Relaxed structures from a DFT study of interstitial Pt in BN (P63/mmc)

They can include metastable forms and reference structures, such as a clean host or a free molecule. Learned potentials proposed many of the starting structures, and made any amorphous part.

A periodic cell (B100N100Pt, charge +2, net moment 2 μB), relaxed in r2SCAN+rVV10:
201
Lattice="12.5026 0 0 6.2513 10.8276 0 0 0 13.0573" pbc="T T T"
Pt 0 0 0
N 6.252 0.722 1.628
B 5.007 1.447 1.645
B 7.496 1.447 1.643
N 5.002 2.887 1.63
N 7.503 2.887 1.624
B 6.252 3.609 1.624
B 8.747 3.612 1.643
N 3.752 5.052 1.645
N 6.252 5.053 1.63
N 8.752 5.052 1.627
B 7.502 5.768 1.645
B 10.002 5.774 1.639
N 10.003 7.218 1.645
N 12.503 7.218 1.635
B 11.255 7.939 1.646
N 11.253 9.384 1.645
B 12.503 10.107 1.639
N 3.751 0.722 1.69
N 8.752 0.722 1.689
B 9.975 1.46 1.749
N 2.501 2.888 1.701
N 10.003 2.888 1.689
B 3.757 3.612 1.656
B 11.248 3.621 1.725
B 13.759 3.62 1.734
N 11.252 5.053 1.653
N 13.754 5.053 1.665
B 5.002 5.768 1.656
B 12.503 5.777 1.656
B 15.005 5.774 1.657
N 5.001 7.218 1.701
N 7.502 7.218 1.69
N 15.004 7.217 1.664
B 8.759 7.93 1.718
B 13.751 7.939 1.655
B 16.247 7.929 1.733
N 13.753 9.384 1.652
B 10.015 10.104 1.719
B 14.991 10.104 1.724
B 2.529 1.46 1.756
N 12.503 2.901 1.814
B 6.252 7.908 1.755
N 8.764 9.377 1.805
N 16.242 9.377 1.813
N 1.253 0.723 1.887
N 11.251 0.723 1.882
B 12.503 1.487 1.934
N 6.252 9.381 1.885
B 7.54 10.084 1.931
B 17.466 10.084 1.933
B 3.753 0.722 4.93
B 6.251 0.721 4.911
B 8.749 0.722 4.923
B 11.25 0.723 4.949
N 2.5 1.444 4.935
N 5.001 1.444 4.912
N 7.502 1.443 4.905
N 10.002 1.444 4.924
N 12.502 1.444 4.939
B 2.501 2.89 4.934
B 5.001 2.888 4.914
B 7.501 2.888 4.907
B 10.001 2.89 4.923
B 12.502 2.892 4.941
N 3.75 3.61 4.917
N 6.251 3.609 4.903
N 8.752 3.609 4.905
N 11.252 3.61 4.925
N 13.752 3.61 4.931
B 3.75 5.053 4.919
B 6.252 5.053 4.911
B 8.753 5.053 4.908
B 11.253 5.055 4.916
B 13.753 5.055 4.922
N 5.001 5.775 4.914
N 7.502 5.775 4.906
N 10.003 5.775 4.904
N 12.503 5.775 4.91
N 15.003 5.775 4.915
B 5 7.217 4.929
B 7.503 7.216 4.924
B 10.004 7.218 4.913
B 12.503 7.219 4.909
B 15.001 7.218 4.92
N 6.252 7.94 4.928
N 8.752 7.94 4.92
N 11.253 7.941 4.905
N 13.753 7.94 4.909
N 16.253 7.94 4.927
B 6.252 9.382 4.95
B 8.756 9.382 4.936
B 11.254 9.383 4.915
B 13.751 9.383 4.915
B 16.25 9.382 4.938
N 7.502 10.106 4.937
N 10.003 10.106 4.924
N 12.503 10.105 4.906
N 15.003 10.105 4.922
N 17.503 10.106 4.936
B 1.252 0.724 4.953
N 1.25 0.722 8.121
N 3.751 0.722 8.135
N 8.751 0.722 8.133
N 11.252 0.722 8.12
B 2.504 1.446 8.119
B 5.002 1.444 8.142
B 7.5 1.444 8.143
B 9.998 1.445 8.121
B 12.502 1.446 8.107
N 2.501 2.888 8.13
N 5.001 2.887 8.148
N 10.001 2.887 8.138
N 12.502 2.887 8.129
B 3.752 3.61 8.137
B 6.251 3.608 8.148
B 8.75 3.61 8.145
B 11.25 3.611 8.133
B 13.754 3.611 8.128
N 3.751 5.052 8.142
N 6.251 5.052 8.147
N 13.753 5.053 8.143
B 5.001 5.772 8.135
B 7.501 5.772 8.141
B 10.001 5.774 8.149
B 12.502 5.775 8.147
B 15.004 5.774 8.138
N 5.001 7.217 8.126
N 7.502 7.218 8.133
N 15.003 7.218 8.14
B 6.251 7.935 8.116
B 8.752 7.938 8.134
B 13.752 7.94 8.143
B 16.253 7.937 8.123
N 6.252 9.383 8.118
N 8.752 9.384 8.133
N 13.753 9.384 8.145
N 16.254 9.383 8.122
B 7.504 10.104 8.108
B 10.004 10.106 8.135
B 12.502 10.106 8.146
B 15.001 10.106 8.127
B 17.501 10.104 8.104
N 6.251 0.722 8.151
N 7.501 2.887 8.152
N 8.751 5.052 8.153
N 11.252 5.053 8.151
N 10.002 7.218 8.152
N 12.502 7.218 8.155
B 11.252 7.94 8.15
N 11.252 9.384 8.152
B 1.287 0.744 11.124
B 11.214 0.744 11.126
B 6.251 9.341 11.123
N 12.502 1.446 11.172
N 2.512 1.451 11.245
N 6.251 7.927 11.243
N 7.503 10.105 11.175
N 17.501 10.104 11.17
B 3.763 0.723 11.333
B 8.739 0.723 11.339
N 9.99 1.45 11.253
B 2.507 2.898 11.324
B 9.994 2.898 11.339
B 12.502 2.92 11.302
B 4.995 7.207 11.324
B 7.506 7.207 11.332
B 8.779 9.368 11.308
B 16.225 9.368 11.302
B 6.251 0.721 11.418
N 5.001 1.443 11.405
N 7.5 1.443 11.412
B 5.003 2.889 11.402
B 7.499 2.889 11.412
N 3.75 3.61 11.393
N 6.251 3.609 11.422
N 8.751 3.61 11.413
N 11.252 3.61 11.367
N 13.752 3.61 11.356
B 3.749 5.054 11.401
B 6.251 5.051 11.402
B 8.752 5.053 11.419
B 11.252 5.06 11.412
B 13.752 5.06 11.401
N 5 5.774 11.392
N 7.502 5.774 11.405
N 10.002 5.775 11.431
N 12.502 5.775 11.427
N 15.002 5.775 11.412
B 10.007 7.215 11.415
B 12.502 7.219 11.433
B 14.997 7.215 11.401
N 8.751 7.94 11.368
N 11.251 7.941 11.433
N 13.752 7.94 11.427
N 16.252 7.94 11.356
B 11.257 9.381 11.414
B 13.747 9.381 11.412
N 10.001 10.106 11.369
N 12.502 10.105 11.43
N 15.002 10.106 11.367

A periodic cell (B100N100Pt), relaxed in r2SCAN+rVV10:
201
Lattice="12.5026 0 0 6.2513 10.8276 0 0 0 13.0573" pbc="T T T"
N 1.219 0.674 1.165
N 3.772 0.674 1.168
B 2.495 1.369 1.213
N 2.496 2.859 1.293
B 5.004 1.413 1.359
B 12.49 1.414 1.353
N 5.009 2.862 1.408
N 12.484 2.863 1.408
N 8.746 9.363 1.431
B 7.487 10.074 1.361
B 10.006 10.074 1.368
N 6.248 0.701 1.522
N 11.245 0.701 1.511
B 3.766 3.589 1.455
B 6.249 3.588 1.549
B 11.244 3.588 1.548
B 13.727 3.589 1.456
N 6.242 9.36 1.514
N 11.25 9.361 1.531
N 8.747 0.704 1.632
B 7.496 1.425 1.595
B 9.997 1.425 1.589
N 7.498 2.869 1.602
N 9.995 2.869 1.6
B 8.746 3.592 1.623
N 3.746 5.027 1.572
N 6.246 5.033 1.61
N 8.746 5.036 1.637
N 11.247 5.032 1.617
N 13.747 5.027 1.577
B 4.996 5.754 1.61
B 7.495 5.757 1.627
B 9.997 5.757 1.632
B 12.497 5.753 1.622
B 14.998 5.75 1.604
N 4.994 7.197 1.633
N 7.496 7.201 1.605
N 9.996 7.201 1.616
B 6.244 7.92 1.591
B 8.746 7.925 1.562
B 11.248 7.92 1.608
B 13.748 7.919 1.649
B 16.247 7.92 1.64
N 13.748 9.364 1.639
N 16.247 9.364 1.628
B 12.499 10.085 1.564
B 14.998 10.087 1.636
B 17.496 10.085 1.55
N 12.499 7.197 1.65
N 14.998 7.194 1.651
Pt 2.504 2.166 3.265
B 8.757 0.74 4.908
N 7.508 1.463 4.932
N 10.006 1.463 4.928
B 7.507 2.906 4.943
B 10.007 2.906 4.936
N 8.757 3.628 4.899
B 8.757 5.072 4.895
N 7.507 5.795 4.902
N 10.006 5.795 4.892
B 5.008 7.239 4.94
B 7.507 7.24 4.89
B 10.006 7.24 4.881
B 12.506 7.239 4.923
N 6.258 7.962 4.897
N 8.757 7.965 4.878
N 11.256 7.962 4.879
N 13.758 7.958 4.915
N 16.259 7.958 4.925
B 6.256 9.405 4.919
B 8.757 9.409 4.925
B 11.258 9.406 4.908
B 13.758 9.402 4.898
B 16.259 9.402 4.903
N 12.508 10.127 4.914
N 15.008 10.123 4.894
N 17.509 10.127 4.919
B 6.26 0.744 4.984
B 11.255 0.744 4.98
N 6.258 3.631 5.021
N 11.255 3.631 5.008
B 6.258 5.074 4.981
B 11.256 5.074 4.967
N 5.01 5.799 5.017
N 12.504 5.798 5
B 15.008 7.235 4.969
N 7.506 10.132 4.957
N 10.008 10.132 4.953
B 1.235 0.743 5.075
B 3.776 0.742 5.077
N 5.019 1.469 5.126
N 12.494 1.469 5.121
N 15.008 5.796 5.1
N 2.505 1.473 5.24
B 5.014 2.918 5.179
B 12.5 2.918 5.171
B 3.765 5.085 5.171
B 13.749 5.085 5.164
B 2.505 2.963 5.318
N 3.782 3.658 5.366
N 13.731 3.658 5.363
N 1.246 0.704 8.214
N 3.746 0.704 8.217
N 6.248 0.704 8.199
N 8.747 0.704 8.174
N 11.247 0.704 8.19
B 2.496 1.427 8.245
B 4.998 1.426 8.227
B 7.497 1.426 8.188
B 9.997 1.426 8.182
B 12.497 1.426 8.216
N 7.498 2.87 8.19
N 9.997 2.869 8.18
N 12.497 2.87 8.245
B 6.247 3.592 8.219
B 8.747 3.591 8.174
B 11.247 3.591 8.205
N 6.247 5.036 8.206
N 8.747 5.035 8.16
N 11.248 5.035 8.19
B 4.996 5.758 8.228
B 7.497 5.757 8.172
B 9.997 5.757 8.164
B 12.498 5.758 8.214
N 4.997 7.202 8.196
N 7.497 7.201 8.158
N 9.998 7.201 8.152
N 12.498 7.202 8.186
N 14.999 7.202 8.218
B 6.247 7.923 8.172
B 8.747 7.922 8.155
B 11.248 7.923 8.165
B 13.748 7.923 8.193
B 16.249 7.923 8.196
N 6.247 9.367 8.169
N 8.747 9.366 8.166
N 11.248 9.367 8.168
N 13.748 9.367 8.175
N 16.249 9.367 8.175
B 7.497 10.088 8.183
B 9.998 10.088 8.183
B 12.498 10.088 8.18
B 14.998 10.088 8.175
B 17.499 10.088 8.178
N 2.496 2.871 8.278
N 4.998 2.87 8.257
B 3.748 3.593 8.271
B 13.747 3.593 8.266
N 3.747 5.038 8.275
N 13.748 5.038 8.267
B 14.998 5.759 8.257
B 1.254 0.739 11.317
B 3.757 0.739 11.323
N 2.505 1.462 11.31
N 5.007 1.463 11.344
N 12.506 1.463 11.331
B 2.505 2.906 11.343
B 8.757 9.401 11.332
N 7.506 10.122 11.313
N 10.007 10.122 11.321
B 6.256 0.741 11.383
B 8.757 0.741 11.414
B 11.256 0.741 11.37
N 7.507 1.463 11.408
N 10.006 1.463 11.399
B 5.007 2.906 11.373
B 7.507 2.907 11.407
B 10.007 2.907 11.401
B 12.506 2.906 11.361
N 3.756 3.628 11.376
N 6.257 3.629 11.398
N 8.757 3.629 11.415
N 11.256 3.628 11.39
N 13.758 3.628 11.371
B 3.756 5.072 11.406
B 6.256 5.072 11.411
B 8.757 5.072 11.413
B 11.257 5.072 11.408
B 13.757 5.072 11.406
N 5.006 5.794 11.419
N 7.506 5.794 11.413
N 10.007 5.794 11.414
N 12.507 5.793 11.42
N 15.008 5.794 11.422
B 5.006 7.237 11.416
B 7.506 7.237 11.392
B 10.007 7.237 11.396
B 12.507 7.237 11.423
B 15.008 7.238 11.433
N 6.256 7.958 11.392
N 8.756 7.958 11.37
N 11.257 7.958 11.402
N 13.757 7.959 11.435
N 16.258 7.959 11.43
B 6.256 9.402 11.36
B 11.257 9.402 11.374
B 13.758 9.403 11.424
B 16.259 9.403 11.416
N 12.507 10.125 11.398
N 15.008 10.125 11.428
N 17.508 10.125 11.383

A periodic cell (B100N100Pt, charge -2), relaxed in r2SCAN+rVV10:
201
Lattice="12.5026 0 0 6.2513 10.8276 0 0 0 13.0573" pbc="T T T"
N 3.752 0.722 1.627
N 6.255 0.72 1.627
B 5.004 1.442 1.602
N 2.503 2.886 1.63
N 5.004 2.887 1.6
N 7.506 2.885 1.631
B 3.753 3.61 1.605
B 6.255 3.609 1.604
B 8.756 3.607 1.637
B 13.755 3.607 1.637
N 3.753 5.054 1.629
N 6.253 5.053 1.629
N 8.755 5.052 1.6
N 11.255 5.051 1.599
N 13.756 5.051 1.601
B 7.504 5.775 1.633
B 10.005 5.774 1.589
B 12.506 5.773 1.591
B 15.006 5.776 1.635
N 10.004 7.219 1.595
N 12.507 7.217 1.595
B 11.256 7.94 1.586
N 11.254 9.384 1.597
B 10.002 10.105 1.632
B 12.507 10.104 1.631
B 2.497 1.44 1.675
B 7.509 1.439 1.677
N 10.004 2.888 1.717
N 12.506 2.888 1.717
B 11.255 3.607 1.673
B 5.004 5.78 1.675
N 7.505 7.216 1.711
N 15.005 7.216 1.711
B 8.753 7.94 1.667
B 13.757 7.94 1.668
N 8.755 9.383 1.709
N 13.754 9.383 1.711
N 1.253 0.722 1.808
N 8.754 0.722 1.809
N 5.003 7.217 1.808
B 10.008 1.448 1.857
B 12.502 1.448 1.857
B 6.259 7.939 1.854
B 16.25 7.94 1.854
B 7.506 10.1 1.852
B 15.003 10.1 1.855
B 17.506 10.106 1.937
N 11.255 0.749 2.046
N 6.278 9.369 2.044
N 16.232 9.37 2.043
B 3.746 0.724 4.91
B 6.248 0.723 4.908
N 2.496 1.445 4.931
N 4.997 1.445 4.892
N 7.497 1.444 4.929
B 2.496 2.887 4.913
B 4.998 2.888 4.894
B 7.499 2.887 4.91
B 9.999 2.884 4.945
B 12.498 2.884 4.944
N 3.747 3.609 4.894
N 6.248 3.61 4.892
N 8.748 3.61 4.905
N 11.248 3.61 4.916
N 13.748 3.61 4.907
B 3.747 5.054 4.91
B 6.246 5.054 4.908
B 8.747 5.053 4.89
B 11.249 5.052 4.883
B 13.75 5.053 4.893
N 4.996 5.775 4.927
N 7.497 5.774 4.902
N 9.998 5.775 4.87
N 12.499 5.776 4.872
N 14.999 5.776 4.903
B 7.494 7.22 4.939
B 9.996 7.22 4.878
B 12.5 7.22 4.878
B 15.002 7.221 4.936
N 8.746 7.941 4.909
N 11.248 7.94 4.867
N 13.749 7.941 4.909
B 8.746 9.386 4.939
B 11.247 9.385 4.886
B 13.751 9.386 4.939
N 9.998 10.107 4.901
N 12.497 10.107 4.901
B 1.245 0.721 4.981
B 8.749 0.721 4.981
B 11.248 0.719 5.022
N 9.996 1.444 4.992
N 12.5 1.444 4.994
B 4.997 7.221 4.978
N 6.248 7.939 4.989
N 16.249 7.94 4.988
B 6.245 9.386 5.018
B 16.253 9.387 5.018
N 7.499 10.106 4.99
N 14.997 10.106 4.99
N 17.5 10.106 5.038
N 1.248 0.722 8.13
N 3.75 0.722 8.106
N 6.251 0.722 8.108
N 8.752 0.722 8.133
B 2.49 1.439 8.116
B 5 1.442 8.119
B 7.51 1.439 8.122
B 10.018 1.438 8.147
B 12.485 1.438 8.145
N 2.499 2.889 8.106
N 5 2.889 8.124
N 7.501 2.889 8.109
N 10.001 2.894 8.074
N 12.502 2.893 8.073
B 3.748 3.611 8.117
B 6.253 3.611 8.119
B 8.755 3.609 8.094
B 11.252 3.609 8.083
B 13.748 3.609 8.093
N 3.75 5.054 8.104
N 6.251 5.054 8.105
N 8.752 5.055 8.087
N 11.252 5.056 8.085
N 13.751 5.055 8.084
B 5 5.787 8.115
B 7.502 5.78 8.091
B 10.002 5.776 8.091
B 12.501 5.776 8.088
B 15.002 5.78 8.09
N 5.001 7.221 8.128
N 7.505 7.216 8.069
N 10.003 7.218 8.084
N 12.5 7.219 8.082
N 14.998 7.217 8.067
B 8.75 7.942 8.081
B 11.251 7.94 8.089
B 13.753 7.942 8.078
B 6.254 7.959 8.143
B 16.25 7.959 8.142
N 8.756 9.382 8.068
N 11.252 9.383 8.087
N 13.747 9.383 8.069
B 7.487 10.095 8.144
B 9.998 10.104 8.091
B 12.505 10.104 8.093
B 15.015 10.095 8.146
N 11.251 0.738 8.209
N 6.264 9.377 8.207
N 16.239 9.377 8.208
B 17.503 10.106 8.663
N 17.503 10.106 10.309
B 11.253 0.636 11.131
N 9.989 1.446 11.124
N 12.516 1.445 11.123
N 6.247 7.928 11.119
N 16.259 7.928 11.119
B 6.177 9.427 11.129
B 16.327 9.427 11.129
N 7.511 10.116 11.122
N 14.994 10.117 11.123
B 1.255 0.724 11.172
B 8.748 0.725 11.175
B 5.001 7.214 11.168
N 2.509 1.448 11.306
N 7.494 1.448 11.312
B 2.501 2.887 11.347
B 10.003 2.866 11.259
B 12.503 2.865 11.256
N 8.752 3.608 11.346
N 11.253 3.604 11.306
N 13.754 3.607 11.336
B 3.752 5.054 11.345
B 6.25 5.053 11.348
N 5.001 5.766 11.303
N 7.5 5.774 11.342
N 15.005 5.775 11.335
B 7.483 7.229 11.257
B 15.023 7.23 11.254
N 8.748 7.942 11.309
N 13.758 7.943 11.308
B 8.733 9.394 11.259
B 13.772 9.395 11.261
N 10.001 10.108 11.346
N 12.504 10.107 11.347
B 3.751 0.723 11.352
B 6.253 0.723 11.357
N 5.002 1.446 11.402
B 5.002 2.888 11.4
B 7.502 2.886 11.356
N 3.752 3.609 11.394
N 6.251 3.609 11.399
B 11.253 5.044 11.358
B 8.749 5.051 11.363
B 13.757 5.051 11.356
N 10.002 5.774 11.375
N 12.504 5.774 11.371
B 9.995 7.223 11.364
B 12.511 7.223 11.358
N 11.252 7.941 11.377
B 11.252 9.388 11.366
Pt 17.502 10.104 12.799

A periodic cell (B100N100Pt, charge -1, net moment 1 μB), relaxed in r2SCAN+rVV10:
201
Lattice="12.5026 0 0 6.2513 10.8276 0 0 0 13.0573" pbc="T T T"
N 3.75 0.721 1.646
N 6.255 0.721 1.637
B 5.002 1.442 1.62
N 5.002 2.887 1.617
N 7.504 2.886 1.64
B 3.75 3.61 1.635
B 6.253 3.61 1.62
N 6.251 5.055 1.644
N 8.753 5.053 1.613
N 11.254 5.053 1.629
N 13.754 5.052 1.642
B 10.003 5.774 1.613
B 12.504 5.774 1.626
N 10.003 7.218 1.613
N 12.504 7.218 1.622
B 11.253 7.94 1.61
N 11.253 9.383 1.61
B 12.505 10.105 1.647
B 2.494 1.439 1.708
B 7.51 1.439 1.691
N 2.5 2.886 1.666
N 10.003 2.89 1.745
B 8.754 3.608 1.655
B 11.254 3.609 1.709
B 13.752 3.608 1.68
N 3.752 5.054 1.662
B 5.002 5.783 1.703
B 7.502 5.777 1.65
B 15.004 5.776 1.675
N 7.504 7.217 1.731
N 15.002 7.216 1.749
B 8.752 7.94 1.689
B 13.754 7.94 1.698
N 8.755 9.383 1.734
N 13.752 9.383 1.732
B 10.001 10.104 1.652
N 1.251 0.721 1.849
N 8.754 0.721 1.836
N 12.504 2.89 1.759
N 5.002 7.219 1.843
B 10.007 1.451 1.901
B 12.499 1.451 1.91
B 6.261 7.94 1.895
B 16.246 7.94 1.901
B 7.507 10.098 1.899
B 14.999 10.098 1.893
B 17.505 10.106 1.953
N 11.253 0.757 2.107
N 6.284 9.365 2.101
N 16.223 9.366 2.101
B 3.749 0.723 4.913
B 6.25 0.723 4.908
N 2.5 1.445 4.937
N 4.999 1.444 4.9
N 7.498 1.445 4.927
B 2.5 2.887 4.923
B 5 2.888 4.902
B 7.499 2.887 4.91
B 10 2.887 4.939
B 12.501 2.887 4.947
N 3.75 3.609 4.909
N 6.249 3.609 4.899
N 8.749 3.61 4.911
N 11.251 3.61 4.927
N 13.752 3.609 4.924
B 3.75 5.053 4.919
B 6.249 5.053 4.91
B 8.75 5.053 4.895
B 11.25 5.053 4.896
B 13.752 5.053 4.908
N 4.999 5.773 4.932
N 7.499 5.774 4.903
N 10 5.775 4.882
N 12.501 5.774 4.892
N 15.002 5.774 4.919
B 7.499 7.219 4.926
B 10 7.219 4.884
B 12.502 7.219 4.891
B 15.003 7.218 4.939
N 8.75 7.941 4.907
N 11.251 7.941 4.878
N 13.751 7.94 4.916
B 8.749 9.386 4.93
B 11.251 9.385 4.891
B 13.752 9.385 4.928
N 10.001 10.107 4.906
N 12.5 10.107 4.903
B 1.249 0.723 4.969
B 8.75 0.722 4.963
B 11.251 0.722 4.985
N 9.998 1.446 4.981
N 12.503 1.445 4.986
B 5 7.218 4.963
N 6.25 7.939 4.974
N 16.252 7.938 4.978
B 6.249 9.385 4.981
B 16.253 9.384 4.981
N 7.502 10.107 4.977
N 14.999 10.107 4.975
N 17.502 10.106 5.007
N 11.253 0.726 8.047
N 6.255 9.384 8.043
N 16.252 9.383 8.043
N 1.252 0.723 8.086
N 3.752 0.723 8.124
N 6.252 0.723 8.124
N 8.752 0.723 8.086
B 2.5 1.444 8.116
B 5.002 1.444 8.133
B 7.504 1.444 8.115
B 10.005 1.444 8.085
B 12.501 1.444 8.083
N 2.501 2.889 8.126
N 5.002 2.888 8.134
N 7.503 2.889 8.125
N 10.003 2.89 8.101
N 12.503 2.89 8.101
B 3.751 3.611 8.132
B 6.253 3.61 8.132
B 8.754 3.61 8.12
B 11.253 3.61 8.111
B 13.752 3.61 8.122
N 3.751 5.054 8.121
N 6.253 5.054 8.121
N 8.753 5.054 8.124
N 11.253 5.055 8.123
N 13.753 5.054 8.125
B 5.002 5.777 8.111
B 7.503 5.777 8.116
B 10.003 5.776 8.125
B 12.503 5.776 8.126
B 15.003 5.777 8.118
N 5.002 7.219 8.079
N 7.504 7.219 8.094
N 10.004 7.219 8.12
N 12.503 7.219 8.12
N 15.002 7.219 8.094
B 6.253 7.943 8.077
B 8.753 7.941 8.106
B 11.253 7.941 8.124
B 13.754 7.941 8.106
B 16.254 7.943 8.077
N 8.754 9.384 8.097
N 11.253 9.384 8.122
N 13.752 9.384 8.096
B 7.501 10.105 8.082
B 10.002 10.106 8.119
B 12.504 10.106 8.118
B 15.005 10.105 8.08
B 17.504 10.107 8.069
N 17.503 10.107 10.698
N 6.254 7.922 11.145
N 16.249 7.922 11.141
B 6.238 9.392 11.146
B 16.265 9.391 11.141
N 14.985 10.112 11.145
B 1.255 0.726 11.206
B 8.746 0.726 11.201
B 11.252 0.707 11.152
N 9.987 1.456 11.152
N 12.516 1.456 11.155
B 5 7.212 11.195
N 7.518 10.112 11.152
N 2.505 1.447 11.323
N 7.496 1.447 11.321
B 9.999 2.882 11.289
B 12.504 2.882 11.288
N 11.251 3.608 11.333
N 5 5.769 11.314
B 7.494 7.22 11.284
B 15.009 7.22 11.278
N 8.75 7.941 11.332
N 13.753 7.941 11.325
B 8.747 9.39 11.288
B 13.756 9.39 11.281
B 3.75 0.723 11.365
B 6.25 0.723 11.363
N 5 1.445 11.397
B 2.5 2.888 11.364
B 5 2.888 11.399
B 7.5 2.888 11.364
N 3.751 3.609 11.395
N 6.249 3.609 11.396
N 8.748 3.61 11.364
N 13.754 3.611 11.36
B 11.251 5.049 11.385
B 3.75 5.053 11.359
B 6.25 5.053 11.361
B 8.749 5.052 11.383
B 13.754 5.053 11.38
N 7.5 5.773 11.36
N 10.001 5.775 11.397
N 12.502 5.775 11.392
N 15.002 5.773 11.354
B 9.998 7.221 11.385
B 12.505 7.221 11.381
N 11.251 7.941 11.394
B 11.252 9.386 11.381
N 10.003 10.108 11.363
N 12.5 10.108 11.359
Pt 17.499 10.101 12.867

A periodic cell (B100N100Pt, charge +1, net moment 1 μB), relaxed in r2SCAN+rVV10:
201
Lattice="12.5026 0 0 6.2513 10.8276 0 0 0 13.0573" pbc="T T T"
Pt 11.249 0 0
B 5.003 1.448 1.639
N 5.003 2.891 1.628
B 3.754 3.612 1.644
B 6.252 3.612 1.63
N 6.253 5.056 1.63
N 8.754 5.053 1.617
N 11.254 5.05 1.639
N 13.754 5.053 1.65
B 7.503 5.774 1.634
B 10.004 5.776 1.623
B 12.504 5.776 1.64
N 10.003 7.22 1.615
N 12.504 7.22 1.635
B 11.254 7.942 1.625
N 11.254 9.387 1.623
N 3.754 0.725 1.655
N 6.252 0.724 1.655
B 2.511 1.449 1.72
B 7.495 1.447 1.715
N 2.503 2.889 1.674
N 7.503 2.889 1.653
N 10.002 2.887 1.742
B 8.749 3.613 1.666
B 11.254 3.612 1.713
B 13.759 3.613 1.688
N 3.753 5.056 1.655
B 5.002 5.774 1.678
B 15.004 5.774 1.672
N 7.503 7.219 1.682
N 15.002 7.217 1.726
B 8.755 7.94 1.668
B 13.752 7.939 1.702
N 8.753 9.387 1.708
N 13.754 9.385 1.735
B 10.006 10.11 1.657
B 12.503 10.109 1.665
N 1.263 0.724 1.845
N 12.506 2.887 1.75
N 5.002 7.22 1.778
B 6.258 7.924 1.817
N 8.743 0.722 1.854
B 9.973 1.461 1.873
B 12.533 1.46 1.868
B 16.247 7.925 1.853
B 7.519 10.105 1.857
B 14.988 10.102 1.889
N 11.253 0.719 1.981
N 6.266 9.37 1.98
N 16.235 9.364 2.035
B 17.5 10.06 2.084
B 3.751 0.721 4.918
B 6.25 0.72 4.923
N 2.5 1.443 4.931
N 5.001 1.442 4.914
N 7.501 1.442 4.935
B 2.501 2.887 4.927
B 5 2.886 4.915
B 7.501 2.886 4.921
B 10.002 2.888 4.939
B 12.503 2.888 4.942
N 3.75 3.608 4.917
N 6.251 3.607 4.91
N 8.751 3.608 4.915
N 11.252 3.608 4.927
N 13.752 3.608 4.925
B 3.75 5.051 4.926
B 6.251 5.051 4.913
B 8.752 5.052 4.899
B 11.252 5.053 4.905
B 13.752 5.052 4.919
N 5 5.773 4.927
N 7.501 5.773 4.896
N 10.002 5.773 4.886
N 12.502 5.774 4.904
N 15.002 5.773 4.927
B 7.503 7.216 4.912
B 10.002 7.217 4.885
B 12.502 7.217 4.905
B 15.002 7.216 4.948
N 6.251 7.938 4.95
N 8.752 7.939 4.891
N 11.252 7.939 4.886
N 13.752 7.939 4.928
B 8.753 9.382 4.917
B 11.252 9.382 4.9
B 13.751 9.382 4.939
N 7.502 10.104 4.948
N 10.002 10.104 4.904
N 12.502 10.104 4.916
B 1.252 0.721 4.951
B 8.749 0.72 4.959
B 11.252 0.722 4.981
N 10.002 1.442 4.959
N 12.502 1.443 4.957
B 5.001 7.215 4.955
N 16.253 7.938 4.973
B 6.254 9.38 4.971
B 16.251 9.38 4.985
N 15.002 10.104 4.971
N 17.503 10.104 4.982
N 1.252 0.723 8.086
N 3.752 0.723 8.141
N 8.752 0.723 8.109
N 11.253 0.723 8.076
B 2.503 1.445 8.118
B 7.5 1.445 8.14
B 10 1.447 8.087
B 12.506 1.447 8.073
N 2.501 2.889 8.129
N 10.002 2.889 8.108
N 12.503 2.89 8.084
B 8.751 3.611 8.146
B 11.253 3.612 8.103
B 13.754 3.611 8.109
N 11.253 5.054 8.13
N 13.754 5.054 8.13
B 10.003 5.776 8.145
B 12.503 5.776 8.132
B 15.004 5.775 8.138
N 5.001 7.219 8.13
N 7.502 7.219 8.143
N 10.002 7.22 8.148
N 12.503 7.219 8.14
N 15.004 7.219 8.131
B 6.252 7.939 8.119
B 8.753 7.941 8.136
B 11.253 7.941 8.142
B 13.753 7.941 8.13
B 16.253 7.939 8.115
N 6.252 9.385 8.098
N 8.753 9.385 8.123
N 11.253 9.385 8.143
N 13.753 9.384 8.125
N 16.254 9.385 8.1
B 7.505 10.107 8.098
B 10.003 10.107 8.134
B 12.502 10.107 8.139
B 15.001 10.106 8.106
B 17.504 10.105 8.076
N 6.252 0.723 8.153
B 5.001 1.445 8.157
N 5.001 2.888 8.171
N 7.502 2.888 8.167
B 3.752 3.61 8.152
B 6.251 3.611 8.173
N 3.751 5.053 8.152
N 6.251 5.054 8.172
N 8.752 5.055 8.162
B 5.001 5.774 8.152
B 7.501 5.775 8.159
B 11.257 0.767 10.974
N 12.521 1.464 11.023
N 9.988 1.458 11.078
N 17.503 10.109 11.078
B 1.265 0.726 11.169
B 8.734 0.722 11.201
B 9.996 2.903 11.242
B 12.509 2.903 11.205
B 6.28 9.367 11.185
B 16.223 9.367 11.189
N 7.511 10.105 11.204
N 14.99 10.104 11.212
N 2.5 1.442 11.323
N 11.252 3.608 11.28
N 13.754 3.611 11.332
B 4.999 7.215 11.344
N 6.251 7.94 11.316
N 16.25 7.94 11.306
B 8.758 9.38 11.344
B 13.742 9.379 11.337
B 3.751 0.719 11.393
B 6.247 0.718 11.401
N 4.999 1.441 11.435
N 7.501 1.44 11.35
B 2.501 2.888 11.356
B 5 2.885 11.433
B 7.499 2.887 11.391
N 3.749 3.608 11.422
N 6.251 3.607 11.444
N 8.75 3.608 11.377
B 3.749 5.052 11.418
B 6.25 5.051 11.435
B 8.75 5.053 11.425
B 11.251 5.053 11.38
B 13.752 5.054 11.386
N 4.999 5.777 11.419
N 7.499 5.774 11.442
N 10.001 5.771 11.429
N 12.501 5.771 11.403
N 15.002 5.774 11.408
B 7.504 7.214 11.392
B 10.002 7.215 11.428
B 12.499 7.215 11.414
B 14.997 7.214 11.369
N 8.75 7.939 11.405
N 11.25 7.937 11.43
N 13.75 7.938 11.383
B 11.25 9.379 11.419
N 10.001 10.103 11.403
N 12.499 10.103 11.402
